Relaxed structures: VCo3

In VCo3, one V atom in 8 was replaced by Nb, Mo or W. All runs used one cell of 32 atoms, in which the atoms and the lattice relaxed.

VCo3 (Pm-3m), relaxed in mBEEF (VASP):
{"group": "Pm-3m", "cell": {"a": 3.463}, "sites": [["Co", "3c", 0, 0.5, 0.5], ["V", "1a", 0, 0, 0]]}

VCo3 (Pm-3m), relaxed in r2SCAN+SOC (our DFT code):
{"group": "Pm-3m", "cell": {"a": 3.476}, "sites": [["Co", "3c", 0, 0.5, 0.5], ["V", "1a", 0, 0, 0]]}

VCo3 (Pm-3m), relaxed in HSEsol (our DFT code):
{"group": "Pm-3m", "cell": {"a": 3.427}, "sites": [["Co", "3c", 0, 0.5, 0.5], ["V", "1a", 0, 0, 0]]}

Nb substituting for V in VCo3 (Pm-3m), 1 in 8, relaxed in r2SCAN (our DFT code):
{"group": "Pm-3m", "cell": {"a": 6.985}, "sites": [["Co", "12i", 0, 0.2549, 0.2549], ["Co", "12j", 0.2509, 0.2509, 0.5], ["Nb", "1a", 0, 0, 0], ["V", "1b", 0.5, 0.5, 0.5], ["V", "3c", 0, 0.5, 0.5], ["V", "3d", 0, 0, 0.5]]}

Nb substituting for V in VCo3 (Pm-3m), 1 in 8, relaxed in PBEsol (our DFT code):
{"group": "Pm-3m", "cell": {"a": 6.964}, "sites": [["Co", "12i", 0, 0.2548, 0.2548], ["Co", "12j", 0.2509, 0.2509, 0.5], ["Nb", "1a", 0, 0, 0], ["V", "1b", 0.5, 0.5, 0.5], ["V", "3c", 0, 0.5, 0.5], ["V", "3d", 0, 0, 0.5]]}

Nb substituting for V in VCo3 (Pm-3m), 1 in 8, relaxed in mBEEF (VASP):
{"group": "Pm-3m", "cell": {"a": 6.958}, "sites": [["Co", "12i", 0, 0.2546, 0.2546], ["Co", "12j", 0.2507, 0.2507, 0.5], ["Nb", "1a", 0, 0, 0], ["V", "1b", 0.5, 0.5, 0.5], ["V", "3c", 0, 0.5, 0.5], ["V", "3d", 0, 0, 0.5]]}

Nb substituting for V in VCo3 (Pm-3m), 1 in 8, relaxed in r2SCAN+SOC (our DFT code):
{"group": "Pm-3m", "cell": {"a": 6.986}, "sites": [["Co", "12i", 0, 0.2549, 0.2549], ["Co", "12j", 0.2509, 0.2509, 0.5], ["Nb", "1a", 0, 0, 0], ["V", "1b", 0.5, 0.5, 0.5], ["V", "3c", 0, 0.5, 0.5], ["V", "3d", 0, 0, 0.5]]}

Nb substituting for V in VCo3 (Pm-3m), 1 in 8, relaxed in HSE06 (our DFT code):
{"group": "Pm-3m", "cell": {"a": 6.949}, "sites": [["Co", "12i", 0, 0.2548, 0.2548], ["Co", "12j", 0.2505, 0.2505, 0.5], ["Nb", "1a", 0, 0, 0], ["V", "1b", 0.5, 0.5, 0.5], ["V", "3c", 0, 0.5, 0.5], ["V", "3d", 0, 0, 0.5]]}

Mo substituting for V in VCo3 (Pm-3m), 1 in 8, relaxed in r2SCAN (our DFT code):
{"group": "Pm-3m", "cell": {"a": 6.972}, "sites": [["Co", "12i", 0, 0.2521, 0.2521], ["Co", "12j", 0.2503, 0.2503, 0.5], ["Mo", "1a", 0, 0, 0], ["V", "1b", 0.5, 0.5, 0.5], ["V", "3c", 0, 0.5, 0.5], ["V", "3d", 0, 0, 0.5]]}

Mo substituting for V in VCo3 (Pm-3m), 1 in 8, relaxed in PBEsol (our DFT code):
{"group": "Pm-3m", "cell": {"a": 6.952}, "sites": [["Co", "12i", 0, 0.2521, 0.2521], ["Co", "12j", 0.2503, 0.2503, 0.5], ["Mo", "1a", 0, 0, 0], ["V", "1b", 0.5, 0.5, 0.5], ["V", "3c", 0, 0.5, 0.5], ["V", "3d", 0, 0, 0.5]]}

Mo substituting for V in VCo3 (Pm-3m), 1 in 8, relaxed in mBEEF (VASP):
{"group": "Pm-3m", "cell": {"a": 6.945}, "sites": [["Co", "12i", 0, 0.2518, 0.2518], ["Co", "12j", 0.2502, 0.2502, 0.5], ["Mo", "1a", 0, 0, 0], ["V", "1b", 0.5, 0.5, 0.5], ["V", "3c", 0, 0.5, 0.5], ["V", "3d", 0, 0, 0.5]]}

Mo substituting for V in VCo3 (Pm-3m), 1 in 8, relaxed in r2SCAN+SOC (our DFT code):
{"group": "Pm-3m", "cell": {"a": 6.973}, "sites": [["Co", "12i", 0, 0.2521, 0.2521], ["Co", "12j", 0.2503, 0.2503, 0.5], ["Mo", "1a", 0, 0, 0], ["V", "1b", 0.5, 0.5, 0.5], ["V", "3c", 0, 0.5, 0.5], ["V", "3d", 0, 0, 0.5]]}

Mo substituting for V in VCo3 (Pm-3m), 1 in 8, relaxed in HSE06 (our DFT code):
{"group": "Pm-3m", "cell": {"a": 6.935}, "sites": [["Co", "12i", 0, 0.252, 0.252], ["Co", "12j", 0.2501, 0.2501, 0.5], ["Mo", "1a", 0, 0, 0], ["V", "1b", 0.5, 0.5, 0.5], ["V", "3c", 0, 0.5, 0.5], ["V", "3d", 0, 0, 0.5]]}

W substituting for V in VCo3 (Pm-3m), 1 in 8, relaxed in r2SCAN (our DFT code):
{"group": "Pm-3m", "cell": {"a": 6.974}, "sites": [["Co", "12i", 0, 0.2524, 0.2524], ["Co", "12j", 0.2503, 0.2503, 0.5], ["V", "1b", 0.5, 0.5, 0.5], ["V", "3c", 0, 0.5, 0.5], ["V", "3d", 0, 0, 0.5], ["W", "1a", 0, 0, 0]]}

W substituting for V in VCo3 (Pm-3m), 1 in 8, relaxed in PBEsol (our DFT code):
{"group": "Pm-3m", "cell": {"a": 6.955}, "sites": [["Co", "12i", 0, 0.2525, 0.2525], ["Co", "12j", 0.2504, 0.2504, 0.5], ["V", "1b", 0.5, 0.5, 0.5], ["V", "3c", 0, 0.5, 0.5], ["V", "3d", 0, 0, 0.5], ["W", "1a", 0, 0, 0]]}

W substituting for V in VCo3 (Pm-3m), 1 in 8, relaxed in mBEEF (VASP):
{"group": "Pm-3m", "cell": {"a": 6.946}, "sites": [["Co", "12i", 0, 0.2519, 0.2519], ["Co", "12j", 0.2502, 0.2502, 0.5], ["V", "1b", 0.5, 0.5, 0.5], ["V", "3c", 0, 0.5, 0.5], ["V", "3d", 0, 0, 0.5], ["W", "1a", 0, 0, 0]]}

W substituting for V in VCo3 (Pm-3m), 1 in 8, relaxed in r2SCAN+SOC (our DFT code):
{"group": "Pm-3m", "cell": {"a": 6.975}, "sites": [["Co", "12i", 0, 0.2524, 0.2524], ["Co", "12j", 0.2503, 0.2503, 0.5], ["V", "1b", 0.5, 0.5, 0.5], ["V", "3c", 0, 0.5, 0.5], ["V", "3d", 0, 0, 0.5], ["W", "1a", 0, 0, 0]]}

W substituting for V in VCo3 (Pm-3m), 1 in 8, relaxed in HSE06 (our DFT code):
{"group": "Pm-3m", "cell": {"a": 6.938}, "sites": [["Co", "12i", 0, 0.2525, 0.2525], ["Co", "12j", 0.2501, 0.2501, 0.5], ["V", "1b", 0.5, 0.5, 0.5], ["V", "3c", 0, 0.5, 0.5], ["V", "3d", 0, 0, 0.5], ["W", "1a", 0, 0, 0]]}

W substituting for V in VCo3 (Pm-3m), 1 in 8, relaxed in HSEsol (our DFT code):
{"group": "Pm-3m", "cell": {"a": 6.878}, "sites": [["Co", "12i", 0, 0.2526, 0.2526], ["Co", "12j", 0.2502, 0.2502, 0.5], ["V", "1b", 0.5, 0.5, 0.5], ["V", "3c", 0, 0.5, 0.5], ["V", "3d", 0, 0, 0.5], ["W", "1a", 0, 0, 0]]}
